Relaxed structures from a DFT study of interstitial F in InAs (F-43m)

They can include metastable forms and reference structures, such as a clean host or a free molecule. Learned potentials proposed many of the starting structures, and made any amorphous part.

A periodic cell (As27FIn27, charge -1), relaxed in r2SCAN+rVV10:
55
Lattice="9.1235 0 -9.1235 0 9.1235 -9.1235 9.1235 9.1235 0" pbc="T T T"
As 13.69 13.679 -16.802
As 10.643 10.643 -16.726
As 16.722 16.722 -16.725
In 15.118 12.255 -15.116
In 12.286 15.094 -15.086
As 10.636 7.611 -13.672
As 7.618 10.632 -13.669
As 13.684 10.576 -13.685
As 10.566 13.683 -13.683
F 13.68 13.7 -13.679
As 16.799 13.68 -13.691
As 13.684 16.817 -13.688
In 12.258 12.264 -12.256
In 15.084 15.093 -12.284
In 6.087 12.164 -12.161
In 9.118 9.113 -12.102
As 7.534 7.528 -10.716
As 10.686 10.679 -10.691
As 10.65 16.722 -10.65
As 10.637 4.576 -10.634
As 13.673 7.611 -10.635
As 4.58 10.632 -10.63
As 16.727 10.646 -10.646
As 7.617 13.667 -10.631
As 13.679 13.682 -10.566
In 6.092 3.041 -9.097
In 3.037 6.092 -9.091
In 9.127 6.155 -9.127
In 6.148 9.111 -9.132
In 12.101 9.114 -9.118
In 9.125 12.101 -9.121
In 9.125 18.244 -9.125
As 7.615 4.58 -7.616
As 4.576 7.614 -7.609
As 13.667 10.632 -7.623
As 7.559 10.675 -7.56
As 10.628 13.669 -7.617
As 10.71 7.531 -7.539
In 6.09 0.041 -6.091
In 9.099 3.039 -6.089
In 0.027 6.09 -6.086
In 6.084 6.083 -6.081
In 3.037 9.107 -6.084
In 9.133 9.111 -6.144
In 12.162 12.163 -6.087
As 4.56 4.553 -4.564
As 7.608 7.614 -4.575
As 10.627 10.633 -4.581
In 3.035 0.042 -3.035
In 0.028 3.042 -3.035
In 3.044 6.085 -3.04
In 9.096 6.093 -3.034
In 6.087 9.108 -3.033
In 3.038 3.036 -0.023
In 6.091 6.087 -0.026

A periodic cell (As27FIn27, charge +1), relaxed in r2SCAN+rVV10:
55
Lattice="9.1235 0 -9.1235 0 9.1235 -9.1235 9.1235 9.1235 0" pbc="T T T"
In 15.161 15.153 -18.232
As 13.677 13.674 -16.634
As 16.603 16.601 -16.639
As 10.255 10.309 -16.402
In 18.217 15.144 -15.163
In 12.176 9.035 -15.085
As 7.673 10.602 -13.767
As 10.595 7.548 -13.639
As 13.661 10.636 -13.648
As 16.699 13.649 -13.623
As 10.643 13.722 -13.63
As 13.652 16.72 -13.622
In 6.062 6.073 -12.122
In 9.125 9.123 -12.133
In 15.183 9.104 -12.142
In 18.235 12.12 -12.129
In 12.144 12.16 -12.131
As 4.706 10.639 -10.772
As 10.608 4.589 -10.666
As 7.587 7.608 -10.634
As 13.667 7.577 -10.622
As 10.637 10.633 -10.62
As 16.688 10.624 -10.607
As 7.603 13.682 -10.634
As 13.652 13.687 -10.612
As 10.625 16.753 -10.572
In 3.013 6.073 -9.079
In 9.134 6.131 -9.113
In 18.021 8.95 -9.108
In 12.167 9.122 -9.108
In 6.109 9.156 -9.102
In 9.125 12.17 -9.113
In 15.166 12.153 -9.1
F 2.256 10.852 -8.706
As 7.553 4.62 -7.648
As 10.639 7.623 -7.58
As 4.532 7.652 -7.621
As 13.666 10.639 -7.573
As 7.62 10.651 -7.579
As 10.631 13.668 -7.569
In 9.065 3.223 -6.059
In 6.063 6.145 -6.095
In 3.045 3.048 -6.046
In 12.13 6.117 -6.045
In 9.123 9.134 -6.049
In 15.144 9.101 -6.049
In 6.093 12.122 -6.04
As 4.587 4.579 -4.571
As 7.595 7.612 -4.543
As 10.645 10.648 -4.537
In 6.2 3.062 -3.154
In 3.04 6.083 -3.05
In 3.007 0.016 -2.994
In 9.116 6.125 -2.993
In 3.431 3.366 -0.367

A periodic cell (As27FIn27, charge +1), relaxed in r2SCAN+rVV10:
55
Lattice="9.1235 0 -9.1235 0 9.1235 -9.1235 9.1235 9.1235 0" pbc="T T T"
In 15.033 15.181 -18.091
As 10.689 10.512 -16.814
As 16.685 16.695 -16.712
As 13.532 13.632 -16.586
In 6.095 9.143 -15.192
In 15.206 12.15 -15.182
In 18.217 15.203 -15.182
As 10.927 13.353 -14.006
As 10.633 7.582 -13.679
As 13.723 10.555 -13.707
As 7.63 10.661 -13.687
As 16.71 13.668 -13.667
As 13.713 16.763 -13.633
F 9.515 13.741 -12.773
In 9.125 9.116 -12.17
In 6.082 6.062 -12.143
In 12.145 6.084 -12.139
In 15.184 9.091 -12.137
In 12.289 12.056 -12.136
In 18.228 12.156 -12.143
As 10.61 10.681 -10.666
As 10.63 4.545 -10.633
As 7.603 7.599 -10.648
As 13.65 7.591 -10.603
As 16.727 10.599 -10.636
As 4.596 10.653 -10.646
As 13.697 13.657 -10.63
As 10.709 16.702 -10.628
As 7.439 13.688 -10.489
In 9.11 6.065 -9.127
In 6.086 9.11 -9.124
In 12.129 9.165 -9.141
In 15.206 12.119 -9.116
In 9.12 12.198 -9.108
In 12.173 15.148 -9.082
In 9.107 18.174 -9.132
As 7.609 4.526 -7.615
As 4.591 7.559 -7.608
As 10.57 7.663 -7.632
As 13.669 10.627 -7.591
As 7.581 10.662 -7.618
As 10.626 13.68 -7.566
In 9.118 2.872 -6.263
In 3.041 3.035 -6.072
In 6.079 6.019 -6.074
In 12.13 6.287 -6.07
In 3.053 9.055 -6.085
In 9.105 9.187 -6.069
As 7.566 7.616 -4.6
As 4.536 4.559 -4.544
As 10.636 10.657 -4.543
In 6.095 3.065 -3.064
In 3.046 0.045 -3.031
In 8.732 6.411 -2.651
In 3.034 3.014 -0.026

A periodic cell (As27FIn27, charge +1), relaxed in r2SCAN+rVV10:
55
Lattice="9.1235 0 -9.1235 0 9.1235 -9.1235 9.1235 9.1235 0" pbc="T T T"
In 9.129 9.135 -18.176
In 15.197 15.202 -18.239
As 10.674 10.654 -16.721
As 13.687 13.688 -16.714
As 16.706 16.712 -16.71
In 9.126 12.13 -15.208
In 15.22 12.183 -15.201
In 12.161 15.168 -15.175
In 6.111 8.919 -14.997
As 10.643 7.597 -13.693
As 7.578 10.637 -13.685
As 13.69 10.645 -13.713
As 10.609 13.67 -13.675
As 16.747 13.675 -13.671
As 13.628 16.614 -13.546
In 9.114 9.117 -12.182
In 12.167 12.146 -12.201
In 6.076 12.16 -12.152
In 6.118 6.045 -12.11
In 3.028 9.098 -12.067
In 9.12 15.206 -12.139
As 10.675 4.585 -10.657
As 13.717 7.589 -10.682
As 16.79 10.604 -10.688
As 10.616 10.663 -10.678
As 7.629 7.6 -10.627
As 4.567 10.647 -10.625
As 7.591 13.68 -10.637
As 13.638 13.676 -10.645
As 10.614 16.701 -10.581
In 6.513 3.443 -9.457
In 12.139 9.101 -9.251
In 12.178 3.067 -9.126
In 3.054 6.092 -9.076
In 9.272 6.2 -9.117
In 6.102 9.132 -9.127
In 9.112 12.164 -9.119
F 5.675 2.208 -7.861
As 7.77 4.697 -7.572
As 4.58 7.618 -7.604
As 7.6 10.651 -7.598
As 10.639 13.671 -7.607
As 10.732 7.681 -7.534
As 13.379 10.257 -7.222
In 0.006 6.077 -6.082
In 6.101 6.107 -6.101
In 3.043 9.113 -6.08
In 9.102 9.143 -6.071
In 2.949 3.084 -5.976
As 4.6 4.557 -4.585
As 7.615 7.593 -4.555
As 10.642 10.59 -4.509
In 3.067 6.081 -3.079
In 6.081 9.138 -3.078
In 0.047 3.047 -3.047

A periodic cell (As27FIn27, charge -1), relaxed in r2SCAN+rVV10:
55
Lattice="9.1235 0 -9.1235 0 9.1235 -9.1235 9.1235 9.1235 0" pbc="T T T"
As 10.62 10.599 -16.725
As 13.727 13.716 -16.706
As 16.7 16.757 -16.717
In 9.108 6.116 -15.2
In 12.151 9.15 -15.194
In 15.21 12.188 -15.197
In 6.093 9.165 -15.146
As 10.62 7.644 -13.679
As 7.645 10.723 -13.708
As 13.673 10.671 -13.674
As 16.701 13.724 -13.676
As 13.67 16.737 -13.679
As 10.65 13.712 -13.617
In 12.153 6.123 -12.185
In 15.197 9.148 -12.151
In 6.072 12.147 -12.151
In 18.226 12.193 -12.184
In 6.1 6.159 -12.123
In 3.078 9.168 -12.135
In 9.067 9.15 -12.148
In 12.159 12.188 -12.129
As 10.622 4.599 -10.729
As 7.661 7.587 -10.56
As 13.664 7.629 -10.633
As 4.51 10.727 -10.579
As 10.627 10.66 -10.636
As 16.711 10.679 -10.635
As 7.586 13.707 -10.646
As 13.679 13.722 -10.637
As 10.638 16.757 -10.642
In 6.069 9.152 -9.161
In 6.049 3.069 -9.111
In 3.029 6.114 -9.108
In 15.202 6.109 -9.119
In 18.223 9.132 -9.126
In 12.154 9.172 -9.102
In 9.107 12.191 -9.116
In 12.025 3.19 -9.015
In 9.239 6.007 -8.985
F 10.573 4.578 -7.655
As 7.503 4.6 -7.59
As 4.548 7.646 -7.598
As 10.656 7.693 -7.561
As 7.584 10.66 -7.6
As 13.686 10.661 -7.58
As 10.629 13.707 -7.593
In 9.209 3.183 -6.184
In 3.032 3.068 -6.068
In 6.035 6.118 -6.067
In 12.126 6.066 -6.099
In 9.113 9.172 -6.067
As 7.591 7.623 -4.558
As 4.554 4.58 -4.539
As 10.641 10.664 -4.541
In 9.118 6.112 -3.023

A periodic cell (As64FIn64, charge -1), relaxed in r2SCAN+rVV10:
129
Lattice="-12.1647 0 12.1647 0 12.1647 12.1647 -12.1647 12.1647 0" pbc="T T T"
In -6.075 6.085 0.027
In -9.131 9.136 0.032
In -3.045 0 3.046
In -9.127 6.086 3.042
In -12.168 9.123 3.044
As -4.559 4.562 4.558
As -7.603 7.607 4.562
As -10.646 10.653 4.559
As -13.684 13.689 4.561
In -6.075 0.037 6.074
In -9.125 3.045 6.082
In -12.165 6.085 6.081
In -6.079 6.085 6.08
In -0.027 6.083 6.076
In -15.179 9.134 6.078
In -9.126 9.129 6.08
In -12.165 12.171 6.089
In -15.202 15.21 6.089
In -9.13 15.184 6.08
As -7.602 4.567 7.602
As -10.643 7.606 7.602
As -4.56 7.606 7.604
As -7.602 10.646 7.603
As -13.682 10.659 7.611
As -16.714 13.694 7.611
As -10.654 13.687 7.613
As -13.687 16.724 7.611
In -9.133 0.039 9.132
In -6.082 3.045 9.125
In -15.18 6.083 9.132
In -9.125 6.085 9.125
In -12.165 9.129 9.125
In -6.078 9.129 9.126
In -0.031 9.136 9.132
In -9.125 12.169 9.126
In -6.079 15.186 9.132
In -15.206 18.249 9.128
In -15.229 12.145 9.152
In -12.147 15.229 9.15
As -10.646 4.563 10.646
As -7.601 7.606 10.644
As -16.782 10.586 10.588
As -10.649 10.651 10.65
As -4.559 10.653 10.646
As -13.687 13.687 10.638
As -10.592 16.777 10.594
As -13.681 7.614 10.655
As -19.76 13.694 10.658
As -7.612 13.688 10.655
As -16.724 16.725 10.65
As -13.69 19.765 10.657
In -15.225 9.154 12.144
In -18.219 12.144 12.141
In -9.149 15.229 12.148
In -12.143 18.226 12.144
In -12.161 0 12.161
In -15.209 3.05 12.16
In -12.166 6.091 12.167
In -6.08 6.085 12.165
In -9.124 9.128 12.167
In -3.043 9.123 12.168
In -12.171 12.177 12.171
In -6.088 12.172 12.166
In -21.282 15.211 12.168
In -15.199 15.203 12.172
As -13.686 4.565 13.686
As -16.717 7.616 13.689
As -10.654 7.613 13.683
As -13.684 10.644 13.684
As -19.761 10.661 13.69
As -7.61 10.659 13.683
As -22.809 13.688 13.685
As -16.732 13.685 13.683
As -10.638 13.688 13.687
As -4.56 13.69 13.685
As -19.759 16.723 13.683
As -13.684 16.737 13.684
As -7.61 16.726 13.687
As -16.716 19.762 13.684
As -10.657 19.765 13.69
As -13.685 22.813 13.685
In -12.16 3.049 15.21
In -15.205 6.093 15.205
In -9.131 6.08 15.18
In -18.246 9.13 15.206
In -6.076 9.134 15.179
In -12.145 9.153 15.225
In -9.151 12.145 15.229
In -21.281 12.174 15.207
In -15.198 12.176 15.2
In -18.223 15.225 15.221
In -12.172 15.204 15.199
In -6.089 15.211 15.201
In -15.224 18.223 15.225
As -19.762 19.766 16.646
As -13.689 7.615 16.717
As -16.723 10.653 16.723
As -19.759 13.688 16.721
As -13.681 13.686 16.733
As -7.611 13.694 16.714
As -22.807 16.734 16.731
As -10.65 16.725 16.724
As -13.684 19.762 16.718
As -16.73 22.81 16.731
As -10.588 10.587 16.781
As -16.772 16.768 16.772
In -15.205 9.131 18.247
In -12.14 12.144 18.22
In -18.246 12.168 18.247
In -15.221 15.225 18.224
In -18.336 18.338 18.336
In -21.174 21.18 18.36
As -13.689 10.661 19.761
As -16.72 13.689 19.76
As -10.659 13.695 19.761
As -19.767 16.654 19.767
As -13.684 16.725 19.76
As -22.891 19.771 19.772
F -19.771 19.789 19.771
As -16.647 19.766 19.762
As -19.768 22.904 19.767
In -21.193 18.348 21.193
In -18.361 21.181 21.174
In -15.207 12.174 21.281
In -12.17 15.212 21.282
As -13.685 13.688 22.809
As -16.73 16.735 22.807
As -22.806 22.812 22.807
As -19.772 19.771 22.891

A periodic cell (As64FIn64, charge +1), relaxed in r2SCAN+rVV10:
129
Lattice="-12.1647 0 12.1647 0 12.1647 12.1647 -12.1647 12.1647 0" pbc="T T T"
In -9.089 12.048 3.169
As -4.539 4.558 4.528
As -7.586 7.604 4.53
As -13.637 13.648 4.497
As -10.677 10.564 4.613
In -2.982 3.038 6.01
In -6.058 6.088 6.043
In -9.105 3.047 6.062
In -9.098 9.081 6.092
In -12.161 12.153 6.095
In -6.075 12.156 6.09
In -9.124 15.203 6.09
As -16.646 13.661 7.512
As -7.579 4.574 7.567
As -10.66 7.6 7.58
As -4.553 7.599 7.585
As -13.692 10.634 7.591
As -7.601 10.634 7.597
As -10.641 13.679 7.598
As -13.671 16.717 7.578
In -5.952 3.067 8.986
In -9.134 0.03 9.124
In -9.108 6.118 9.062
In -3.023 6.081 9.095
In -18.249 9.128 9.126
In -12.157 9.131 9.109
In -6.076 9.112 9.108
In -15.192 12.162 9.115
In -9.118 12.158 9.117
In -3.05 12.157 9.116
In -12.159 15.205 9.114
In -6.091 15.207 9.123
In -9.128 18.252 9.128
As -19.614 13.693 10.495
As -10.665 4.623 10.579
As -13.685 7.617 10.622
As -7.593 7.59 10.634
As -10.641 10.643 10.634
As -4.566 10.63 10.634
As -16.724 10.655 10.633
As -13.673 13.679 10.632
As -7.605 13.681 10.636
As -16.705 16.731 10.623
As -10.642 16.721 10.637
As -13.671 19.757 10.623
In -8.736 3.378 11.767
In -3.103 9.038 12.128
In -15.199 9.138 12.149
In -9.106 9.131 12.142
In -15.184 15.21 12.141
In -12.151 6.137 12.157
In -0.206 11.98 12.152
In -18.217 12.196 12.161
In -12.154 12.165 12.157
In -6.088 12.155 12.15
In -9.122 15.202 12.157
In -3.063 15.2 12.155
In -18.227 18.245 12.156
In -12.165 18.237 12.157
In -6.093 18.253 12.162
In -9.134 21.285 12.17
F -22.054 13.887 12.59
As -13.711 4.613 13.632
As -16.736 7.628 13.66
As -10.634 7.636 13.678
As -13.678 10.649 13.674
As -7.6 10.641 13.678
As -19.775 10.677 13.656
As -16.689 13.689 13.678
As -10.639 13.682 13.677
As -4.571 13.676 13.675
As -19.737 16.746 13.729
As -13.678 16.717 13.68
As -7.603 16.723 13.677
As -16.743 19.729 13.703
As -10.643 19.753 13.68
As -13.805 22.668 13.731
As -23.177 13.327 14.009
In -12.218 3.196 15.23
In -15.22 6.123 15.189
In -9.132 6.128 15.205
In -12.162 9.144 15.207
In -6.087 9.12 15.198
In -18.249 9.152 15.182
In -3.08 12.144 15.202
In -15.186 12.161 15.21
In -9.121 12.165 15.196
In -18.215 15.169 15.207
In -12.155 15.199 15.2
In -6.082 15.205 15.194
In -15.209 18.21 15.209
In -9.12 18.237 15.201
In -12.18 21.224 15.219
As -13.681 7.614 16.717
As -10.632 10.649 16.726
As -16.725 10.651 16.719
As -19.764 13.685 16.734
As -13.677 13.689 16.726
As -7.596 13.679 16.716
As -16.735 16.709 16.739
As -10.643 16.723 16.721
As -22.785 16.764 16.741
As -13.703 19.725 16.744
As -19.758 19.774 16.735
As -16.74 22.792 16.737
In -15.204 9.131 18.239
In -12.163 12.161 18.24
In -6.095 12.155 18.244
In -15.212 21.271 18.246
In -12.165 6.114 18.257
In -9.116 9.134 18.251
In -15.204 15.193 18.254
In -18.248 18.243 18.253
In -12.173 18.212 18.254
As -10.631 13.69 19.743
As -13.682 10.647 19.765
As -16.733 13.684 19.772
As -19.775 16.73 19.769
As -13.689 16.704 19.788
As -22.8 19.783 19.774
As -16.732 19.764 19.775
As -19.775 22.817 19.784
In -12.153 9.142 21.292
In -12.152 15.17 21.279
In -15.209 18.243 21.289
As -13.691 13.678 22.816
As -16.738 16.732 22.806
As -19.774 19.777 22.808
As -22.808 22.835 22.83

A periodic cell (As27FIn27, charge +1), relaxed in r2SCAN+rVV10:
55
Lattice="9.1235 0 -9.1235 0 9.1235 -9.1235 9.1235 9.1235 0" pbc="T T T"
As 10.597 10.586 -16.706
As 13.699 13.623 -16.72
As 16.728 16.737 -16.7
In 12.192 15.181 -15.219
In 9.106 6.179 -15.082
As 7.414 10.874 -13.783
As 16.714 13.512 -13.79
As 13.617 10.538 -13.657
As 10.654 13.694 -13.686
As 13.717 16.683 -13.693
As 9.794 7.447 -12.81
In 15.235 15.059 -12.284
In 9.116 9.843 -12.163
In 12.199 12.22 -12.164
In 12.201 18.23 -12.191
In 12.006 6.139 -11.983
As 7.94 7.37 -10.979
As 4.642 10.633 -10.725
As 10.669 16.733 -10.663
As 10.691 4.361 -10.573
As 13.683 7.604 -10.593
As 16.708 10.615 -10.642
As 7.602 13.713 -10.649
As 13.727 13.693 -10.638
As 10.738 10.849 -10.45
In 6.393 9.155 -9.424
In 9.206 5.955 -9.109
In 3.089 6.133 -9.134
In 12.183 9.114 -9.069
In 3.116 12.021 -9.067
In 15.204 12.136 -9.12
In 6.094 15.183 -9.088
In 9.144 12.364 -8.985
As 4.819 7.661 -7.882
As 7.674 10.624 -7.663
As 7.561 4.58 -7.617
As 10.654 7.558 -7.614
As 13.658 10.691 -7.559
As 10.682 13.863 -7.5
In 3.262 9.163 -6.368
In 9.131 3.121 -6.121
In 6.07 6.169 -6.114
In 9.166 9.116 -6.1
In 15.183 9.113 -6.091
In 6.025 12.008 -6.117
In 3.018 3.103 -6.047
F 2.321 7.377 -5.747
As 4.396 4.806 -4.582
As 7.627 7.615 -4.576
As 10.673 10.626 -4.569
In 5.925 3.277 -3.084
In 9.131 6.103 -3.04
In 6.09 9.081 -3.031
In 9.116 12.113 -3.049
In 9.112 9.089 -0.029

A periodic cell (As27FIn27, charge +1), relaxed in HSE06:
55
Lattice="9.1235 0 -9.1235 0 9.1235 -9.1235 9.1235 9.1235 0" pbc="T T T"
As 13.682 13.678 -16.641
As 16.611 16.606 -16.642
As 10.26 10.303 -16.394
In 18.217 15.141 -15.162
In 12.178 9.027 -15.069
As 7.673 10.598 -13.762
As 10.592 7.541 -13.634
As 13.663 10.638 -13.647
As 16.698 13.647 -13.622
As 10.651 13.722 -13.633
As 13.654 16.725 -13.623
In 6.061 6.073 -12.125
In 9.124 9.118 -12.127
In 15.185 9.105 -12.141
In 12.147 12.161 -12.13
As 4.698 10.642 -10.769
As 10.606 4.596 -10.671
As 7.582 7.609 -10.63
As 13.668 7.58 -10.62
As 10.634 10.64 -10.62
As 16.686 10.629 -10.608
As 7.604 13.68 -10.64
As 13.654 13.689 -10.611
As 10.622 16.75 -10.581
In 3.014 6.079 -9.084
In 9.132 6.133 -9.11
In 18.026 8.954 -9.112
In 12.163 9.124 -9.11
In 6.098 9.155 -9.099
In 9.123 12.173 -9.11
In 15.169 12.157 -9.099
In 6.044 15.157 -9.113
F 2.261 10.849 -8.688
As 7.558 4.621 -7.642
As 4.529 7.646 -7.612
As 10.639 7.624 -7.58
As 7.617 10.649 -7.582
As 13.666 10.637 -7.578
As 10.634 13.674 -7.572
In 3.046 3.049 -6.055
In 9.066 3.22 -6.051
In 6.06 6.138 -6.09
In 9.118 9.129 -6.05
In 15.145 9.102 -6.051
In 12.136 6.121 -6.049
In 6.094 12.122 -6.044
As 4.582 4.575 -4.571
As 7.593 7.61 -4.543
As 10.643 10.648 -4.546
In 6.197 3.056 -3.153
In 3.003 0.021 -3
In 3.045 6.082 -3.049
In 9.115 6.121 -2.999
In 9.115 12.117 -3.01
In 3.419 3.368 -0.366

A periodic cell (As27FIn27, charge -1), relaxed in HSE06:
55
Lattice="9.1235 0 -9.1235 0 9.1235 -9.1235 9.1235 9.1235 0" pbc="T T T"
As 13.691 13.68 -16.797
As 10.644 10.643 -16.727
As 16.725 16.724 -16.725
In 15.123 12.249 -15.121
In 12.278 15.099 -15.093
As 10.641 7.607 -13.68
As 7.612 10.638 -13.678
As 13.684 10.582 -13.684
As 10.57 13.682 -13.682
F 13.681 13.704 -13.68
As 16.796 13.681 -13.691
As 13.685 16.813 -13.688
In 12.253 12.259 -12.252
In 15.09 15.099 -12.277
In 6.086 12.164 -12.162
In 9.118 9.114 -12.118
As 7.55 7.545 -10.699
As 10.677 10.669 -10.679
As 10.641 4.568 -10.639
As 13.681 7.607 -10.641
As 4.571 10.637 -10.634
As 16.727 10.645 -10.645
As 7.611 13.676 -10.636
As 13.68 13.682 -10.569
As 10.646 16.725 -10.647
In 6.089 3.04 -9.104
In 3.036 6.088 -9.1
In 9.124 6.135 -9.125
In 6.131 9.112 -9.13
In 12.119 9.115 -9.12
In 9.125 12.116 -9.125
As 7.608 4.569 -7.608
As 10.695 7.549 -7.554
As 4.567 7.608 -7.606
As 13.676 10.638 -7.615
As 7.573 10.666 -7.573
As 10.634 13.676 -7.612
In 6.089 0.032 -6.09
In 9.106 3.039 -6.087
In 0.022 6.088 -6.086
In 6.083 6.082 -6.081
In 3.039 9.111 -6.084
In 9.13 9.112 -6.128
In 12.163 12.164 -6.086
As 4.562 4.554 -4.564
As 7.605 7.607 -4.566
As 10.633 10.637 -4.573
In 3.036 0.031 -3.036
In 0.021 3.041 -3.038
In 3.045 6.081 -3.042
In 9.103 6.088 -3.035
In 6.086 9.112 -3.037
In 0.001 -0.001 0
In 3.038 3.038 -0.017
In 6.088 6.086 -0.02

A periodic cell (As27FIn27, net moment 1 μB), relaxed in HSE06:
55
Lattice="9.1235 0 -9.1235 0 9.1235 -9.1235 9.1235 9.1235 0" pbc="T T T"
As 13.692 13.674 -16.799
As 10.644 10.641 -16.726
As 16.725 16.722 -16.725
In 15.123 12.256 -15.122
In 12.283 15.104 -15.09
As 10.642 7.602 -13.68
As 7.612 10.634 -13.677
As 13.686 10.573 -13.685
As 10.571 13.676 -13.68
F 13.683 13.707 -13.681
As 16.799 13.675 -13.693
As 13.684 16.814 -13.687
In 12.254 12.262 -12.252
In 15.086 15.102 -12.283
In 9.116 9.118 -12.119
As 7.548 7.535 -10.702
As 10.674 10.661 -10.676
As 10.641 4.564 -10.64
As 13.681 7.602 -10.641
As 4.571 10.632 -10.634
As 16.726 10.642 -10.645
As 7.609 13.671 -10.638
As 13.679 13.676 -10.568
As 10.645 16.721 -10.646
In 9.124 0.006 -9.124
In 6.088 3.044 -9.102
In 3.036 6.094 -9.102
In 9.123 6.138 -9.125
In 6.13 9.115 -9.132
In 12.119 9.118 -9.118
In 9.125 12.13 -9.124
As 7.607 4.565 -7.607
As 10.696 7.538 -7.553
As 4.567 7.603 -7.606
As 13.675 10.633 -7.615
As 7.575 10.659 -7.576
As 10.637 13.671 -7.61
In 6.09 0.038 -6.091
In 9.104 3.044 -6.087
In 0.021 6.094 -6.087
In 6.081 6.086 -6.081
In 3.037 9.116 -6.086
In 9.132 9.116 -6.128
In 12.163 12.166 -6.084
As 4.562 4.551 -4.564
As 7.606 7.602 -4.567
As 10.633 10.632 -4.572
In 3.033 0.037 -3.033
In 0.022 3.045 -3.037
In 6.083 3.043 -3.039
In 3.045 6.086 -3.042
In 9.104 6.094 -3.035
In 6.089 9.116 -3.035
In 3.037 3.043 -0.019
In 6.089 6.093 -0.018

A periodic cell (As27FIn27, charge +1), relaxed in DD-RSH-CAM:
55
Lattice="9.1235 0 -9.1235 0 9.1235 -9.1235 9.1235 9.1235 0" pbc="T T T"
As 13.674 13.669 -16.645
As 16.611 16.6 -16.648
As 10.289 10.315 -16.399
In 18.22 15.145 -15.161
In 12.176 9.018 -15.043
As 7.69 10.596 -13.774
As 10.589 7.53 -13.612
As 13.669 10.635 -13.641
As 16.695 13.65 -13.631
As 10.669 13.733 -13.631
As 13.664 16.733 -13.627
In 6.202 12.158 -12.28
In 6.062 6.071 -12.132
In 9.116 9.114 -12.115
In 15.191 9.103 -12.133
In 12.154 12.163 -12.129
As 4.685 10.637 -10.769
As 10.586 4.596 -10.667
As 7.568 7.614 -10.624
As 13.666 7.581 -10.618
As 10.635 10.644 -10.625
As 16.697 10.632 -10.608
As 7.599 13.676 -10.648
As 13.655 13.696 -10.608
As 10.618 16.759 -10.59
In 3.007 6.092 -9.091
In 9.119 6.137 -9.104
In 18.036 8.963 -9.102
In 12.162 9.13 -9.113
In 6.079 9.156 -9.091
In 9.121 12.176 -9.116
In 15.177 12.162 -9.106
In 6.039 15.147 -9.117
F 2.282 10.86 -8.636
As 7.558 4.619 -7.634
As 4.521 7.645 -7.6
As 10.64 7.626 -7.584
As 13.675 10.64 -7.585
As 7.614 10.65 -7.588
As 10.63 13.68 -7.58
In 3.046 3.051 -6.074
In 9.09 3.23 -6.052
In 6.05 6.129 -6.084
In 12.151 6.13 -6.057
In 9.108 9.122 -6.056
In 15.153 9.105 -6.058
In 6.092 12.12 -6.05
As 4.581 4.56 -4.567
As 10.638 10.65 -4.562
As 7.589 7.605 -4.544
In 2.997 0.025 -3.014
In 3.051 6.066 -3.038
In 9.116 6.117 -3.002
In 9.114 12.115 -3.023
In 3.386 3.353 -0.362

A periodic cell (As27FIn27, charge -1), relaxed in DD-RSH-CAM:
55
Lattice="9.1235 0 -9.1235 0 9.1235 -9.1235 9.1235 9.1235 0" pbc="T T T"
As 13.69 13.68 -16.799
As 10.644 10.643 -16.727
As 16.725 16.724 -16.725
In 15.118 12.254 -15.117
In 12.284 15.094 -15.087
As 10.64 7.608 -13.678
As 7.614 10.637 -13.676
As 13.684 10.58 -13.684
As 10.569 13.683 -13.682
F 13.681 13.704 -13.68
As 16.798 13.681 -13.691
As 13.685 16.816 -13.688
In 12.258 12.264 -12.256
In 15.084 15.094 -12.283
In 6.086 12.163 -12.162
In 9.118 9.114 -12.114
As 7.544 7.538 -10.706
As 10.682 10.675 -10.685
As 10.639 4.57 -10.638
As 13.679 7.608 -10.64
As 4.573 10.636 -10.633
As 16.728 10.645 -10.645
As 7.612 13.675 -10.635
As 13.68 13.682 -10.567
As 10.646 16.725 -10.647
In 6.09 3.039 -9.103
In 3.036 6.089 -9.099
In 9.124 6.14 -9.125
In 0.001 9.122 -9.124
In 6.135 9.111 -9.13
In 12.114 9.114 -9.12
In 9.125 12.112 -9.125
As 7.61 4.571 -7.61
As 4.569 7.609 -7.607
As 13.674 10.637 -7.617
As 7.567 10.672 -7.567
As 10.633 13.675 -7.614
As 10.701 7.542 -7.547
In 6.09 0.033 -6.091
In 9.105 3.039 -6.088
In 0.023 6.088 -6.087
In 6.083 6.082 -6.082
In 3.038 9.11 -6.084
In 9.13 9.111 -6.132
In 12.162 12.163 -6.086
As 4.562 4.554 -4.564
As 7.606 7.609 -4.568
As 10.632 10.636 -4.574
In 3.035 0.033 -3.035
In 0.022 3.04 -3.037
In 3.045 6.081 -3.042
In 9.102 6.089 -3.035
In 6.087 9.111 -3.036
In 3.037 3.037 -0.018
In 6.089 6.087 -0.02

A periodic cell (As27FIn27, net moment 1 μB), relaxed in DD-RSH-CAM:
55
Lattice="9.1235 0 -9.1235 0 9.1235 -9.1235 9.1235 9.1235 0" pbc="T T T"
As 13.692 13.674 -16.801
As 10.644 10.641 -16.726
As 16.725 16.722 -16.725
In 15.118 12.26 -15.118
In 12.288 15.099 -15.084
As 10.641 7.604 -13.677
As 7.614 10.633 -13.675
As 13.686 10.572 -13.685
As 10.569 13.676 -13.68
F 13.683 13.707 -13.681
As 16.801 13.675 -13.693
As 13.684 16.816 -13.686
In 12.259 12.267 -12.257
In 15.081 15.097 -12.289
In 6.084 12.166 -12.163
In 9.116 9.117 -12.115
As 7.542 7.528 -10.708
As 10.68 10.667 -10.682
As 10.64 4.567 -10.638
As 13.679 7.604 -10.64
As 4.573 10.631 -10.632
As 16.727 10.643 -10.645
As 7.61 13.67 -10.637
As 13.679 13.676 -10.566
As 10.645 16.721 -10.646
In 9.124 0.006 -9.124
In 6.089 3.043 -9.101
In 3.035 6.095 -9.101
In 9.123 6.143 -9.125
In 6.135 9.114 -9.133
In 12.114 9.117 -9.117
In 9.125 12.126 -9.124
As 7.609 4.567 -7.609
As 4.569 7.605 -7.607
As 13.673 10.631 -7.617
As 7.57 10.664 -7.57
As 10.636 13.67 -7.611
As 10.702 7.532 -7.546
In 6.091 0.039 -6.092
In 9.103 3.044 -6.088
In 0.022 6.095 -6.088
In 6.082 6.086 -6.081
In 3.036 9.115 -6.087
In 9.132 9.115 -6.132
In 12.163 12.165 -6.085
As 4.562 4.551 -4.564
As 7.607 7.604 -4.569
As 10.631 10.631 -4.574
In 3.032 0.038 -3.032
In 0.023 3.045 -3.036
In 3.045 6.086 -3.042
In 9.103 6.095 -3.035
In 6.089 9.115 -3.034
In 3.036 3.042 -0.02
In 6.09 6.094 -0.019
